Relaxed structures from a DFT study of Mo on Li's site in LiTaO3 (R3c)

They can include metastable forms and reference structures, such as a clean host or a free molecule. Learned potentials proposed many of the starting structures, and made any amorphous part.

A periodic cell (Li15MoO48Ta16, charge +4, net moment 1 μB), relaxed in HSE06:
80
Lattice="5.1374 -8.8982 0 -5.1374 -8.8982 0 -5.1374 -2.9661 -9.201" pbc="T T T"
Li -7.645 -16.293 -9.172
Li -2.634 -16.285 -9.18
Mo 0.016 -11.801 -9.017
Ta -5.135 -14.827 -8.454
Ta -7.548 -10.325 -8.497
Ta -2.723 -10.309 -8.455
Ta -5.173 -6.068 -8.514
O -4.224 -19.572 -7.618
O -1.51 -11.681 -7.592
O -4.593 -4.293 -7.639
O -4.108 -16.135 -7.516
O -6.772 -15.058 -7.509
O -1.633 -15.044 -7.508
O -4.514 -13.28 -7.522
O -6.706 -11.693 -7.504
O -4.246 -10.559 -7.47
O -7.049 -8.857 -7.495
O -1.942 -8.858 -7.524
O -4.141 -7.223 -7.49
Li -5.138 -17.761 -6.924
Li -7.696 -13.355 -6.945
Li -2.584 -13.36 -6.949
Li -5.142 -8.868 -6.734
Ta -2.588 -16.319 -6.156
Ta -2.561 -7.398 -6.157
Ta -5.129 -11.883 -6.147
Ta -0.017 -11.87 -6.027
O -3.607 -17.632 -5.225
O -3.204 -14.794 -5.182
O -6.129 -13.196 -5.189
O -0.979 -13.22 -5.186
O -3.484 -12.106 -5.209
O -5.749 -10.351 -5.203
O -0.674 -10.344 -5.185
O -3.586 -8.701 -5.222
O -6.084 -7.653 -5.217
O -0.935 -7.63 -5.187
O -3.191 -5.858 -5.215
O -3.488 -3.152 -5.205
Li -5.133 -14.853 -4.656
Li -5.111 -6.007 -4.673
Li -2.64 -10.369 -4.624
Li -7.674 -10.329 -4.607
Ta -2.586 -13.413 -3.879
Ta -5.137 -8.901 -3.87
Ta -0.037 -8.867 -3.877
Ta -2.489 -4.43 -3.901
O -1.637 -18.013 -2.919
O -1.573 -14.672 -2.852
O -4.21 -13.555 -2.891
O 0.95 -13.504 -2.903
O -1.915 -11.852 -2.913
O -4.102 -10.204 -2.927
O 1.006 -10.185 -2.893
O -1.628 -9.106 -2.861
O -4.517 -7.35 -2.922
O 0.628 -7.355 -2.908
O -1.567 -5.756 -2.891
O -1.923 -2.919 -2.889
Li -2.581 -16.343 -2.381
Li -5.126 -11.826 -2.36
Li -2.586 -7.417 -2.379
Li 0.018 -11.818 -2.241
Ta 0.115 -14.699 -1.697
Ta -2.533 -10.515 -1.655
Ta 2.496 -10.357 -1.631
Ta 0.01 -5.932 -1.64
O -0.6 -13.332 -0.597
O -3.586 -11.699 -0.605
O 1.576 -11.659 -0.606
O -0.947 -10.62 -0.612
O -3.365 -8.919 -0.577
O 1.974 -8.823 -0.608
O -0.989 -7.274 -0.626
O -3.493 -6.19 -0.618
O 1.652 -6.145 -0.613
O -0.661 -4.4 -0.623
O -0.845 -1.545 -0.608
O -0.86 -16.327 -0.55
Li 0.004 -8.983 -0.018

A periodic cell (Li15MoO48Ta16, charge +3, net moment 2 μB), relaxed in HSE06:
80
Lattice="5.1374 -8.8982 0 -5.1374 -8.8982 0 -5.1374 -2.9661 -9.201" pbc="T T T"
Li -7.662 -16.287 -9.164
Li -2.638 -16.295 -9.189
Mo 0.071 -11.842 -9.009
Ta -5.135 -14.828 -8.458
Ta -7.575 -10.316 -8.477
Ta -2.667 -10.308 -8.49
Ta -5.184 -6.063 -8.526
O -4.203 -19.511 -7.574
O -1.49 -11.688 -7.608
O -4.566 -4.315 -7.628
O -4.108 -16.135 -7.519
O -6.772 -15.052 -7.512
O -1.635 -15.036 -7.507
O -4.512 -13.287 -7.519
O -6.701 -11.686 -7.507
O -4.204 -10.585 -7.486
O -7.032 -8.838 -7.499
O -1.946 -8.847 -7.519
O -4.14 -7.223 -7.501
Li -5.137 -17.762 -6.923
Li -7.691 -13.355 -6.915
Li -2.578 -13.345 -6.941
Li -5.121 -8.883 -6.759
Ta -2.582 -16.315 -6.155
Ta -5.132 -11.882 -6.155
Ta -2.56 -7.401 -6.161
Ta -0.01 -11.852 -6.048
O -3.597 -17.627 -5.225
O -3.208 -14.786 -5.193
O -6.141 -13.181 -5.194
O -0.984 -13.2 -5.201
O -3.485 -12.098 -5.212
O -5.748 -10.34 -5.217
O -0.675 -10.333 -5.193
O -3.585 -8.701 -5.221
O -6.081 -7.638 -5.21
O -0.933 -7.627 -5.194
O -3.198 -5.858 -5.228
O -3.497 -3.155 -5.196
Li -5.145 -14.839 -4.65
Li -2.634 -10.368 -4.621
Li -7.675 -10.346 -4.588
Li -5.114 -5.982 -4.638
Ta -2.592 -13.401 -3.885
Ta -5.139 -8.9 -3.869
Ta -0.025 -8.875 -3.873
Ta -2.531 -4.448 -3.88
O -1.642 -18.023 -2.926
O -1.577 -14.662 -2.875
O 0.944 -13.558 -2.894
O -4.212 -13.549 -2.896
O -1.91 -11.843 -2.922
O -4.105 -10.205 -2.927
O 0.998 -10.196 -2.911
O -1.627 -9.102 -2.871
O -4.516 -7.367 -2.913
O 0.643 -7.359 -2.908
O -1.561 -5.768 -2.9
O -1.942 -2.927 -2.903
Li -5.147 -11.826 -2.353
Li -2.554 -16.345 -2.339
Li 0.033 -11.857 -2.254
Li -2.596 -7.42 -2.344
Ta -2.526 -10.505 -1.652
Ta 0.052 -14.769 -1.628
Ta 2.511 -10.364 -1.612
Ta 0.007 -5.945 -1.638
O -0.926 -16.236 -0.58
O -0.614 -13.318 -0.603
O -3.584 -11.694 -0.613
O 1.56 -11.672 -0.615
O -0.943 -10.61 -0.61
O -3.301 -8.899 -0.598
O 1.951 -8.833 -0.618
O -0.987 -7.262 -0.616
O -3.492 -6.185 -0.613
O 1.648 -6.132 -0.615
O -0.663 -4.416 -0.622
O -0.9 -1.631 -0.636
Li 0.008 -8.96 0

A periodic cell (Li15MoO48Ta16, charge +2, net moment 3 μB), relaxed in HSE06:
80
Lattice="5.1374 -8.8982 0 -5.1374 -8.8982 0 -5.1374 -2.9661 -9.201" pbc="T T T"
Li -7.664 -16.288 -9.18
Li -2.61 -16.297 -9.184
Li -5.128 -11.91 -9.19
Mo 0.004 -11.863 -8.976
Ta -5.138 -14.829 -8.47
Ta -7.609 -10.344 -8.498
Ta -2.651 -10.318 -8.497
Ta -5.152 -6.037 -8.499
O -4.22 -19.503 -7.569
O -1.542 -11.699 -7.567
O -4.503 -4.382 -7.571
O -4.114 -16.13 -7.517
O -6.774 -15.061 -7.52
O -1.626 -15.041 -7.509
O -4.516 -13.289 -7.524
O -6.705 -11.682 -7.505
O -4.214 -10.583 -7.505
O -1.936 -8.858 -7.515
O -7.056 -8.847 -7.51
O -4.134 -7.257 -7.504
Li -5.13 -17.771 -6.911
Li -7.686 -13.364 -6.904
Li -2.588 -13.356 -6.913
Li -5.136 -8.899 -6.787
Ta -2.574 -16.312 -6.165
Ta -5.134 -11.877 -6.164
Ta -2.56 -7.413 -6.164
Ta 0.001 -11.867 -6.071
O -3.586 -17.627 -5.226
O -3.198 -14.779 -5.209
O -6.143 -13.178 -5.204
O -0.984 -13.194 -5.196
O -3.489 -12.088 -5.221
O -5.75 -10.336 -5.219
O -0.653 -10.341 -5.201
O -3.574 -8.713 -5.214
O -6.075 -7.638 -5.214
O -0.925 -7.63 -5.205
O -3.191 -5.871 -5.23
O -3.49 -3.156 -5.197
Li -5.134 -14.832 -4.639
Li -7.676 -10.35 -4.593
Li -2.607 -10.377 -4.6
Li -5.118 -5.97 -4.607
Ta -2.586 -13.373 -3.878
Ta -5.138 -8.898 -3.869
Ta -0.013 -8.875 -3.877
Ta -2.544 -4.453 -3.876
O -1.64 -18.022 -2.924
O -1.573 -14.647 -2.897
O -4.217 -13.552 -2.907
O 0.938 -13.553 -2.919
O -1.932 -11.825 -2.923
O -4.118 -10.203 -2.918
O 0.999 -10.205 -2.917
O -1.623 -9.107 -2.899
O -4.512 -7.359 -2.925
O 0.648 -7.363 -2.91
O -1.566 -5.772 -2.903
O -1.936 -2.929 -2.906
Li -2.543 -16.327 -2.322
Li 0.003 -11.864 -2.268
Li -5.139 -11.837 -2.326
Li -2.594 -7.432 -2.318
Ta 0.039 -14.787 -1.612
Ta -2.545 -10.441 -1.614
Ta 2.512 -10.375 -1.611
Ta 0.002 -5.937 -1.625
O -0.984 -16.151 -0.629
O -0.615 -13.299 -0.619
O -3.583 -11.693 -0.616
O 1.561 -11.681 -0.617
O -0.934 -10.604 -0.616
O -3.218 -8.862 -0.631
O 1.949 -8.838 -0.623
O -0.983 -7.254 -0.613
O -3.489 -6.155 -0.618
O 1.636 -6.124 -0.611
O -0.646 -4.415 -0.617
O -0.928 -1.675 -0.626

A periodic cell (Li15MoO48Ta16, charge +1, net moment 2 μB), relaxed in HSE06:
80
Lattice="5.1374 -8.8982 0 -5.1374 -8.8982 0 -5.1374 -2.9661 -9.201" pbc="T T T"
Li -7.687 -16.299 -9.189
Li -2.581 -16.309 -9.19
Li -5.139 -11.887 -9.198
Mo 0.011 -11.863 -8.796
Ta -5.138 -14.829 -8.482
Ta -7.637 -10.347 -8.505
Ta -2.645 -10.334 -8.505
Ta -5.14 -6.017 -8.503
O -4.181 -19.387 -7.488
O -4.112 -16.123 -7.522
O -6.77 -15.068 -7.527
O -1.617 -15.03 -7.515
O -4.526 -13.288 -7.531
O -6.718 -11.678 -7.511
O -1.655 -11.718 -7.497
O -4.24 -10.575 -7.525
O -1.931 -8.871 -7.519
O -7.038 -8.826 -7.535
O -4.127 -7.283 -7.525
O -4.421 -4.475 -7.497
Li -5.144 -17.731 -6.872
Li -7.65 -13.377 -6.859
Li -2.612 -13.38 -6.867
Li -5.142 -8.898 -6.84
Ta -2.562 -16.319 -6.179
Ta -5.14 -11.865 -6.175
Ta 0.002 -11.865 -6.166
Ta -2.569 -7.423 -6.176
O -3.572 -17.613 -5.22
O -3.195 -14.779 -5.228
O -6.147 -13.177 -5.224
O -1.003 -13.191 -5.196
O -3.508 -12.084 -5.219
O -5.763 -10.333 -5.221
O -0.645 -10.329 -5.192
O -3.571 -8.725 -5.215
O -6.065 -7.631 -5.218
O -0.925 -7.633 -5.223
O -3.185 -5.889 -5.226
O -3.483 -3.169 -5.193
Li -2.559 -19.256 -4.6
Li -5.132 -14.833 -4.626
Li -2.588 -10.391 -4.613
Li -5.118 -5.946 -4.614
Ta -2.552 -13.369 -3.9
Ta -5.137 -8.899 -3.873
Ta -0.025 -8.907 -3.898
Ta -2.567 -4.425 -3.896
O -1.639 -18.019 -2.928
O -1.576 -14.663 -2.89
O -4.201 -13.562 -2.925
O 0.936 -13.565 -2.918
O -1.938 -11.82 -2.92
O -4.122 -10.205 -2.922
O 1.01 -10.2 -2.912
O -1.633 -9.098 -2.892
O -4.51 -7.363 -2.927
O 0.633 -7.37 -2.926
O -1.564 -5.753 -2.919
O -1.922 -2.927 -2.895
Li -5.119 -11.859 -2.323
Li 0.003 -11.865 -2.302
Li -2.587 -7.409 -2.313
Li 2.558 -7.435 -2.332
Ta 0.022 -14.807 -1.605
Ta -2.554 -10.424 -1.612
Ta 2.537 -10.377 -1.605
Ta -0.001 -5.936 -1.647
O -0.959 -16.168 -0.595
O -0.618 -13.304 -0.624
O -3.582 -11.697 -0.632
O 1.568 -11.681 -0.618
O -0.937 -10.6 -0.62
O -3.235 -8.869 -0.605
O 1.946 -8.837 -0.636
O -0.992 -7.241 -0.625
O -3.488 -6.151 -0.632
O 1.636 -6.138 -0.626
O -0.63 -4.408 -0.631
O -0.923 -1.647 -0.595

A periodic cell (Li15MoO48Ta16, net moment 1 μB), relaxed in HSE06:
80
Lattice="5.1374 -8.8982 0 -5.1374 -8.8982 0 -5.1374 -2.9661 -9.201" pbc="T T T"
Li -7.666 -7.438 -9.182
Li -2.586 -7.416 -9.178
Mo 0.123 -11.906 -8.769
Ta -5.136 -14.825 -8.497
Ta -7.794 -10.467 -8.508
Ta -2.608 -10.37 -8.496
Ta -5.111 -5.81 -8.536
O -4.114 -16.103 -7.533
O -6.751 -15.056 -7.523
O -1.589 -14.998 -7.535
O -4.528 -13.282 -7.544
O -1.599 -11.76 -7.513
O -6.745 -11.703 -7.506
O -4.217 -10.594 -7.525
O -1.939 -8.882 -7.518
O -7.105 -8.846 -7.528
O -4.097 -7.215 -7.53
O -4.277 -19.324 -7.392
O -4.337 -4.442 -7.35
Li -5.163 -8.872 -6.953
Li -2.601 -13.385 -6.862
Li -7.607 -13.384 -6.803
Li -0.036 -8.783 -6.847
Ta -2.522 -16.354 -6.249
Ta -5.147 -11.861 -6.183
Ta -2.628 -7.412 -6.217
Ta 0.025 -11.84 -6.09
O -3.182 -14.775 -5.251
O -3.577 -17.577 -5.216
O -6.153 -13.176 -5.221
O -0.993 -13.181 -5.175
O -3.52 -12.091 -5.225
O -5.775 -10.335 -5.237
O -3.578 -8.73 -5.228
O -6.05 -7.628 -5.236
O -0.937 -7.632 -5.24
O -3.173 -5.883 -5.2
O -0.677 -10.334 -5.15
O -3.481 -3.126 -5.125
Li -2.563 -19.221 -4.602
Li -5.129 -14.841 -4.607
Li -2.596 -10.398 -4.619
Li -5.121 -5.941 -4.615
Ta -2.589 -13.42 -3.916
Ta -5.138 -8.901 -3.892
Ta -0.028 -8.852 -3.916
Ta -2.557 -4.444 -3.864
O -1.65 -18.009 -2.958
O -1.928 -11.841 -2.951
O -4.128 -10.227 -2.956
O -1.581 -14.686 -2.891
O -4.204 -13.575 -2.921
O 0.935 -13.576 -2.906
O 1.008 -10.186 -2.93
O -1.638 -9.099 -2.911
O -4.511 -7.375 -2.93
O 0.615 -7.359 -2.911
O -1.564 -5.752 -2.886
O -1.913 -2.933 -2.889
Li -5.122 -11.887 -2.31
Li 0.006 -11.87 -2.33
Li -2.574 -7.422 -2.288
Li 2.53 -7.434 -2.326
Ta -2.53 -10.461 -1.675
Ta 0.007 -14.826 -1.596
Ta 2.514 -10.371 -1.634
Ta -0.027 -5.931 -1.552
O -3.552 -11.723 -0.655
O -3.203 -8.886 -0.705
O -0.918 -1.626 -0.674
O -0.929 -16.205 -0.574
O -0.632 -13.32 -0.622
O 1.574 -11.685 -0.634
O -0.927 -10.608 -0.65
O 1.937 -8.841 -0.639
O -1.01 -7.23 -0.587
O -3.503 -6.164 -0.633
O 1.66 -6.167 -0.615
O -0.595 -4.393 -0.605
Li -0.025 -8.899 0.001

A periodic cell (Li15MoO48Ta16, charge -1), relaxed in HSE06:
80
Lattice="5.1374 -8.8982 0 -5.1374 -8.8982 0 -5.1374 -2.9661 -9.201" pbc="T T T"
Li -5.158 -11.804 -9.172
Li -2.62 -7.451 -9.183
Li -7.656 -7.436 -9.177
Mo -0.011 -11.868 -8.726
Ta -5.148 -14.829 -8.506
Ta -7.884 -10.473 -8.517
Ta -2.427 -10.486 -8.513
Ta -5.139 -5.743 -8.514
O -4.125 -16.101 -7.532
O -6.761 -15.081 -7.537
O -1.602 -14.995 -7.518
O -4.555 -13.306 -7.536
O -6.775 -11.673 -7.516
O -4.2 -10.644 -7.532
O -1.928 -8.921 -7.518
O -7.136 -8.847 -7.526
O -4.113 -7.198 -7.52
O -4.327 -19.304 -7.359
O -1.689 -11.882 -7.354
O -4.281 -4.405 -7.359
Li -5.145 -8.898 -7.094
Li -7.579 -13.377 -6.812
Li -2.674 -13.449 -6.819
Li -0.048 -8.767 -6.814
Ta -2.528 -16.369 -6.243
Ta -5.128 -11.798 -6.235
Ta -2.648 -7.435 -6.243
Ta -0.011 -11.867 -6.07
O -3.59 -17.577 -5.207
O -3.198 -14.776 -5.248
O -6.162 -13.168 -5.249
O -3.546 -12.1 -5.202
O -5.796 -10.324 -5.234
O -3.586 -8.746 -5.232
O -6.063 -7.618 -5.227
O -0.944 -7.641 -5.242
O -3.165 -5.906 -5.206
O -0.976 -13.218 -5.118
O -0.692 -10.347 -5.119
O -3.49 -3.129 -5.118
Li -2.584 -19.237 -4.604
Li -2.612 -10.409 -4.608
Li -5.1 -5.949 -4.613
Li -0.011 -5.933 -4.589
Ta -2.608 -13.415 -3.909
Ta -5.148 -8.898 -3.896
Ta -0.053 -8.842 -3.909
Ta -2.515 -4.442 -3.909
O -1.66 -17.999 -2.957
O -4.147 -10.224 -2.954
O -4.498 -7.367 -2.956
O -1.594 -14.681 -2.889
O -4.208 -13.582 -2.898
O 0.942 -13.571 -2.934
O -1.957 -11.834 -2.935
O 0.99 -10.189 -2.934
O -1.659 -9.086 -2.893
O 0.601 -7.364 -2.9
O -1.555 -5.738 -2.897
O -1.917 -2.924 -2.896
Li -0.008 -11.867 -2.368
Li -2.554 -7.386 -2.28
Li 2.522 -7.405 -2.276
Li 0 -2.997 -2.275
Ta -2.557 -10.443 -1.652
Ta 2.497 -10.371 -1.651
Ta 0.027 -14.787 -1.645
Ta -0.01 -5.934 -1.5
O -0.944 -16.176 -0.674
O -3.275 -8.902 -0.675
O -0.953 -1.62 -0.675
O -0.643 -13.31 -0.645
O -3.579 -11.708 -0.643
O 1.56 -11.69 -0.644
O -0.95 -10.589 -0.637
O 1.908 -8.851 -0.645
O -1.059 -7.224 -0.59
O 1.635 -6.191 -0.589
O -3.502 -6.134 -0.637
O -0.6 -4.38 -0.586

A periodic cell (Li15MoO48Ta16, charge +5), relaxed in DD-RSH-CAM:
80
Lattice="5.1374 -8.8982 0 -5.1374 -8.8982 0 -5.1374 -2.9661 -9.201" pbc="T T T"
Li -7.63 -16.291 -9.199
Li -5.172 -11.947 -9.196
Mo -0.008 -11.868 -9.038
Ta -5.149 -14.829 -8.452
Ta -7.563 -10.291 -8.472
Ta -2.733 -10.293 -8.47
Ta -5.147 -6.114 -8.475
O -4.251 -19.618 -7.622
O -1.449 -11.662 -7.619
O -4.604 -4.311 -7.625
O -4.109 -16.114 -7.506
O -6.781 -15.084 -7.507
O -1.624 -15.056 -7.506
O -4.551 -13.283 -7.511
O -6.713 -11.665 -7.505
O -4.221 -10.585 -7.463
O -7.071 -8.856 -7.463
O -1.96 -8.867 -7.511
O -4.146 -7.255 -7.467
Li -5.157 -17.761 -6.965
Li -7.68 -13.353 -6.963
Li -2.604 -13.379 -6.954
Li -5.145 -8.9 -6.71
Ta -2.6 -16.319 -6.149
Ta -5.132 -11.883 -6.147
Ta -2.573 -7.395 -6.148
Ta -0.012 -11.865 -6.006
O -3.631 -17.61 -5.206
O -3.209 -14.796 -5.177
O -6.146 -13.167 -5.174
O -0.993 -13.202 -5.178
O -3.501 -12.125 -5.199
O -5.732 -10.343 -5.208
O -0.676 -10.344 -5.179
O -3.6 -8.682 -5.204
O -6.11 -7.662 -5.2
O -0.954 -7.626 -5.171
O -3.174 -5.856 -5.205
O -3.499 -3.148 -5.177
Li -5.151 -14.829 -4.663
Li -2.665 -10.372 -4.678
Li -7.663 -10.311 -4.683
Li -5.11 -6.011 -4.678
Ta -2.594 -13.445 -3.89
Ta -5.15 -8.899 -3.874
Ta -0.084 -8.841 -3.892
Ta -2.494 -4.414 -3.89
O -1.65 -18.036 -2.916
O -4.203 -13.587 -2.884
O 0.956 -13.529 -2.889
O -1.932 -11.87 -2.892
O -4.118 -10.195 -2.912
O 0.947 -10.196 -2.89
O -4.538 -7.358 -2.914
O 0.592 -7.371 -2.884
O -1.559 -5.732 -2.883
O -1.571 -14.665 -2.846
O -1.653 -9.115 -2.847
O -1.941 -2.914 -2.849
Li -2.59 -16.338 -2.418
Li -5.126 -11.864 -2.419
Li -2.59 -7.392 -2.426
Li -0.009 -11.865 -2.231
Ta 0.114 -14.709 -1.69
Ta -2.533 -10.553 -1.696
Ta 2.389 -10.337 -1.693
Ta -0.009 -5.936 -1.629
O -0.588 -13.332 -0.599
O -3.626 -11.665 -0.599
O 1.552 -11.628 -0.597
O -0.996 -10.626 -0.594
O 1.98 -8.825 -0.606
O -1.032 -7.251 -0.61
O -3.509 -6.195 -0.598
O 1.639 -6.157 -0.606
O -0.641 -4.385 -0.614
O -0.83 -16.364 -0.534
O -3.498 -8.898 -0.539
O -0.84 -1.433 -0.537
Li 2.498 -13.279 0

A periodic cell (Li15MoO48Ta16, charge +4, net moment 1 μB), relaxed in DD-RSH-CAM:
80
Lattice="5.1374 -8.8982 0 -5.1374 -8.8982 0 -5.1374 -2.9661 -9.201" pbc="T T T"
Li -7.64 -16.294 -9.183
Li -2.636 -16.281 -9.187
Mo 0.013 -11.797 -9.017
Ta -5.136 -14.827 -8.457
Ta -7.546 -10.325 -8.499
Ta -2.724 -10.31 -8.457
Ta -5.172 -6.067 -8.516
O -4.219 -19.592 -7.626
O -1.5 -11.67 -7.595
O -4.613 -4.286 -7.643
O -4.101 -16.116 -7.511
O -6.759 -15.073 -7.505
O -1.625 -15.06 -7.509
O -4.532 -13.283 -7.518
O -6.695 -11.676 -7.503
O -4.229 -10.576 -7.462
O -7.074 -8.862 -7.49
O -1.962 -8.858 -7.523
O -4.134 -7.198 -7.483
Li -7.686 -13.353 -6.959
Li -2.587 -13.368 -6.963
Li -5.143 -17.753 -6.935
Li -5.144 -8.868 -6.737
Ta -2.589 -16.319 -6.156
Ta -2.562 -7.396 -6.156
Ta -5.126 -11.882 -6.147
Ta -0.015 -11.873 -6.026
O -3.614 -17.613 -5.219
O -3.186 -14.796 -5.177
O -6.135 -13.18 -5.184
O -0.983 -13.203 -5.179
O -3.494 -12.121 -5.204
O -5.733 -10.352 -5.201
O -0.655 -10.348 -5.183
O -3.593 -8.686 -5.221
O -6.091 -7.666 -5.217
O -0.946 -7.644 -5.183
O -3.171 -5.859 -5.21
O -3.499 -3.165 -5.2
Li -5.131 -14.856 -4.67
Li -5.108 -6.011 -4.691
Li -2.643 -10.37 -4.632
Li -7.673 -10.325 -4.618
Ta -2.583 -13.414 -3.877
Ta -5.137 -8.9 -3.876
Ta -0.042 -8.868 -3.876
Ta -2.486 -4.426 -3.9
O -1.626 -18.022 -2.917
O -4.199 -13.573 -2.886
O 0.961 -13.519 -2.894
O -1.938 -11.851 -2.905
O -4.1 -10.188 -2.925
O 1.013 -10.167 -2.887
O -1.622 -9.119 -2.858
O -4.53 -7.353 -2.922
O 0.609 -7.357 -2.905
O -1.558 -5.739 -2.887
O -1.935 -2.918 -2.885
O -1.566 -14.659 -2.848
Li -2.582 -16.343 -2.401
Li -5.125 -11.826 -2.373
Li -2.585 -7.418 -2.396
Li 0.016 -11.814 -2.248
Ta 0.12 -14.702 -1.698
Ta -2.54 -10.512 -1.651
Ta 2.495 -10.354 -1.632
Ta 0.01 -5.933 -1.641
O -0.582 -13.337 -0.594
O -3.593 -11.688 -0.606
O 1.571 -11.642 -0.602
O -0.96 -10.633 -0.609
O -3.368 -8.924 -0.563
O 1.985 -8.827 -0.605
O -0.999 -7.26 -0.622
O -3.499 -6.201 -0.619
O 1.643 -6.163 -0.609
O -0.642 -4.401 -0.617
O -0.851 -1.544 -0.597
O -0.854 -16.334 -0.536
Li 0 -8.991 -0.029

A periodic cell (Li15MoO48Ta16, charge +3, net moment 2 μB), relaxed in DD-RSH-CAM:
80
Lattice="5.1374 -8.8982 0 -5.1374 -8.8982 0 -5.1374 -2.9661 -9.201" pbc="T T T"
Li -7.659 -16.285 -9.173
Li -2.641 -16.293 -9.199
Mo 0.068 -11.841 -9.016
Ta -5.135 -14.826 -8.461
Ta -7.568 -10.314 -8.478
Ta -2.673 -10.304 -8.491
Ta -5.181 -6.069 -8.523
O -4.197 -19.527 -7.58
O -1.48 -11.674 -7.611
O -4.586 -4.312 -7.632
O -4.1 -16.116 -7.514
O -6.76 -15.069 -7.508
O -1.627 -15.051 -7.507
O -4.53 -13.29 -7.514
O -6.69 -11.669 -7.505
O -4.189 -10.604 -7.48
O -7.056 -8.843 -7.492
O -1.963 -8.847 -7.517
O -4.131 -7.202 -7.495
Li -2.579 -13.348 -6.953
Li -5.137 -17.759 -6.934
Li -7.684 -13.355 -6.927
Li -5.121 -8.884 -6.765
Ta -2.579 -16.315 -6.154
Ta -5.131 -11.878 -6.154
Ta -2.562 -7.401 -6.16
Ta -0.008 -11.855 -6.043
O -3.605 -17.608 -5.219
O -3.19 -14.789 -5.188
O -6.147 -13.164 -5.19
O -0.991 -13.183 -5.197
O -3.496 -12.113 -5.206
O -5.731 -10.342 -5.214
O -0.657 -10.336 -5.192
O -3.592 -8.687 -5.22
O -6.09 -7.65 -5.208
O -0.945 -7.641 -5.189
O -3.178 -5.86 -5.222
O -3.506 -3.169 -5.196
Li -5.145 -14.84 -4.663
Li -2.636 -10.369 -4.63
Li -7.675 -10.343 -4.596
Li -5.112 -5.984 -4.647
Ta -2.587 -13.402 -3.882
Ta -5.139 -8.9 -3.878
Ta -0.028 -8.878 -3.869
Ta -2.531 -4.444 -3.879
O -1.63 -18.035 -2.923
O -1.568 -14.649 -2.872
O -4.201 -13.568 -2.892
O 0.956 -13.574 -2.891
O -1.934 -11.845 -2.914
O -4.101 -10.189 -2.924
O 1.005 -10.178 -2.908
O -1.621 -9.115 -2.869
O -4.531 -7.371 -2.91
O 0.622 -7.36 -2.904
O -1.551 -5.749 -2.898
O -1.956 -2.927 -2.9
Li -2.554 -16.346 -2.352
Li -5.147 -11.826 -2.365
Li -2.595 -7.419 -2.357
Li 0.033 -11.857 -2.262
Ta 0.054 -14.765 -1.63
Ta -2.526 -10.502 -1.648
Ta 2.507 -10.366 -1.614
Ta 0.006 -5.946 -1.634
O -0.928 -16.224 -0.572
O -0.595 -13.321 -0.599
O -3.594 -11.68 -0.613
O 1.553 -11.657 -0.611
O -0.954 -10.623 -0.606
O -3.294 -8.905 -0.587
O 1.968 -8.835 -0.617
O -0.998 -7.248 -0.616
O -3.5 -6.197 -0.613
O 1.64 -6.147 -0.613
O -0.645 -4.415 -0.618
O -0.912 -1.642 -0.631
Li 0.008 -8.963 -0.009

A periodic cell (Li15MoO48Ta16, charge +2, net moment 3 μB), relaxed in DD-RSH-CAM:
80
Lattice="5.1374 -8.8982 0 -5.1374 -8.8982 0 -5.1374 -2.9661 -9.201" pbc="T T T"
Li -7.662 -16.285 -9.189
Li -2.614 -16.297 -9.193
Li -5.127 -11.914 -9.199
Mo 0.005 -11.864 -8.993
Ta -5.138 -14.83 -8.47
Ta -7.601 -10.339 -8.496
Ta -2.658 -10.313 -8.496
Ta -5.151 -6.047 -8.498
O -4.21 -19.523 -7.574
O -1.532 -11.68 -7.57
O -4.526 -4.382 -7.574
O -4.106 -16.113 -7.513
O -6.764 -15.076 -7.515
O -1.619 -15.058 -7.507
O -4.535 -13.291 -7.519
O -6.695 -11.667 -7.504
O -4.202 -10.601 -7.499
O -1.954 -8.856 -7.513
O -7.077 -8.849 -7.504
O -4.125 -7.238 -7.498
Li -5.129 -17.771 -6.923
Li -7.687 -13.365 -6.916
Li -2.589 -13.356 -6.924
Li -5.136 -8.899 -6.792
Ta -2.573 -16.314 -6.162
Ta -5.135 -11.874 -6.161
Ta -2.561 -7.414 -6.162
Ta 0.002 -11.866 -6.066
O -3.594 -17.609 -5.22
O -3.18 -14.782 -5.204
O -6.149 -13.162 -5.2
O -0.992 -13.177 -5.195
O -3.499 -12.104 -5.217
O -5.734 -10.337 -5.216
O -0.635 -10.342 -5.2
O -3.582 -8.697 -5.211
O -6.084 -7.652 -5.211
O -0.936 -7.643 -5.199
O -3.172 -5.872 -5.224
O -3.501 -3.17 -5.197
Li -5.134 -14.832 -4.652
Li -2.609 -10.378 -4.607
Li -7.676 -10.349 -4.6
Li -5.118 -5.971 -4.614
Ta -2.583 -13.372 -3.874
Ta -5.138 -8.899 -3.872
Ta -0.013 -8.878 -3.875
Ta -2.544 -4.449 -3.874
O -1.629 -18.035 -2.92
O -1.564 -14.633 -2.895
O -4.207 -13.569 -2.904
O 0.95 -13.569 -2.916
O -1.952 -11.827 -2.92
O -4.112 -10.186 -2.915
O 1.007 -10.186 -2.914
O -1.615 -9.121 -2.897
O -4.529 -7.362 -2.921
O 0.628 -7.363 -2.906
O -1.555 -5.754 -2.9
O -1.952 -2.93 -2.904
Li -2.541 -16.328 -2.332
Li 0.002 -11.864 -2.276
Li -5.139 -11.835 -2.336
Li -2.595 -7.434 -2.329
Ta 0.039 -14.784 -1.612
Ta -2.544 -10.442 -1.614
Ta 2.511 -10.376 -1.613
Ta 0.002 -5.935 -1.623
O -0.992 -16.132 -0.624
O -0.598 -13.301 -0.615
O -3.591 -11.677 -0.615
O 1.553 -11.665 -0.612
O -0.944 -10.619 -0.611
O -3.196 -8.864 -0.627
O 1.966 -8.839 -0.622
O -0.991 -7.239 -0.612
O -3.498 -6.17 -0.617
O 1.628 -6.139 -0.609
O -0.629 -4.414 -0.615
O -0.942 -1.692 -0.622
